Crystal record: TiSnAs2Te2 (Imm2)

The starting structure is that of TiAsTe (Immm), with half of the Ti replaced by Sn in one ordered arrangement.

PBE: plane-wave DFT (GPAW), gave the structure
PET-OMAD-S: machine-learned potential, relaxed for itself

Computing times, on virtual CPUs of a shared server
Method | k-points | One run
PBE (GPAW) | 11×11×11 | 3.2 min on 8 CPUs
PET-OMAD-S | n/a | under 1 s on 1 CPU
One run is the wall time to compute the 6-atom cell from scratch, at fixed geometry with those k-points, plus any analysis of its bands, orbitals and charges, which differs between methods.

The density of states is a broadened average over interpolated bands, and can be 20% or more from the value at the Fermi level itself.

Formation energy (eV/atom): PBE gives −0.254, PET-OMAD-S gives −0.308
Volume per atom (Å³): PBE gives 24.00, PET-OMAD-S gives 22.77
Bulk modulus (GPa): PET-OMAD-S gives 59
Density of states at E_F (states/eV per atom): PBE gives 0.60

It has no band gap in PBE, and the states at the Fermi level are mainly Te p, Ti d and As p.

At 0 K, PET-OMAD-S finds no imaginary vibration in a supercell of 24 atoms.

{"space_group": "Imm2 (No. 44)", "abc_angstrom": [3.661, 5.657, 13.909], "angles": [90, 90, 90], "sites": [["Ti", "2a", 0, 0, 0.1207], ["As", "4d", 0, 0.2513, 0.5216], ["Sn", "2a", 0, 0, 0.8787], ["Te", "2b", 0, 0.5, 0.1807], ["Te", "2b", 0.5, 0, 0.2766]]}